Y4SiSeS2 (P2/m)

The starting structure is a calculated one from the Alexandria database (agm004814650).

Our DFT code relaxed the cell in r2SCAN, with our DFT code's soft PAW datasets, plane waves to 500 eV, Gaussian smearing of 0.1 eV. A copy was also relaxed with PBEsol (our DFT code) and the machine-learned potential PET-OMat-S.

Computing times, on virtual CPUs of a shared AMD EPYC server
Method | k-points | One run
r2SCAN (our DFT code) | 6×10×6 | 2.1 min on 1 CPU
PBEsol (our DFT code) | 6×10×6 | 63 s on 1 CPU
MS-PBEl (VASP) | 6×10×6 | not given
rSCAN (VASP) | 6×10×6 | not given
HSE06 (our DFT code) | 5×8×5 | 2.2 min on 4 CPUs
PET-OMat-S | n/a | under 1 s on 1 CPU
One run is the wall time to compute the 8-atom cell from scratch, at fixed geometry with those k-points, plus any analysis of its bands, orbitals and charges, which differs between methods.

The formation energy's elemental references include the S8 molecule. The resistivity is only the part that phonons cause in a perfect, ordered crystal, by the Boltzmann equation with harmonic phonons and no thermal expansion. In tests, half of 74 compounds measured 1.1 to 2 times r2SCAN's value, or 1.2 to 2.1 times PBEsol's, in part from their defects. A quarter measured more, carbides often several times as much, and a few about a third less than was computed. The mean over directions is the inverse of the mean conductivity, and is near a polycrystal's value.

data_Y4SiSeS2
_symmetry_space_group_name_H-M 'P2/m'
_symmetry_Int_Tables_number 10
_cell_length_a 6.923
_cell_length_b 4.015
_cell_length_c 7.003
_cell_angle_alpha 90
_cell_angle_beta 109.41
_cell_angle_gamma 90
loop_
_atom_site_label
_atom_site_fract_x
_atom_site_fract_y
_atom_site_fract_z
Si1 0 0 0
S1 0.5 0.5 0
S2 0.5 0 0.5
Se1 0 0.5 0.5
Y1 0.7442 0 0.2358
Y2 0.2491 0.5 0.2412

Property | r2SCAN | PBEsol | PET-OMat-S
Formation energy (eV/atom) | −1.949 | −1.787 | −1.706
Volume per atom (Å³) | 22.95 | 22.03 | 22.92
Resistivity from phonons at 300 K (mean over directions), in μΩ cm | 22.4 | 21.9 | n/a
Bulk modulus (GPa) | n/a | 87 | 76

It has no band gap in r2SCAN, and the states at the Fermi level are mainly Y d. It has none in HSE06 either.

At 0 K, r2SCAN finds no imaginary vibration in a supercell of 96 atoms.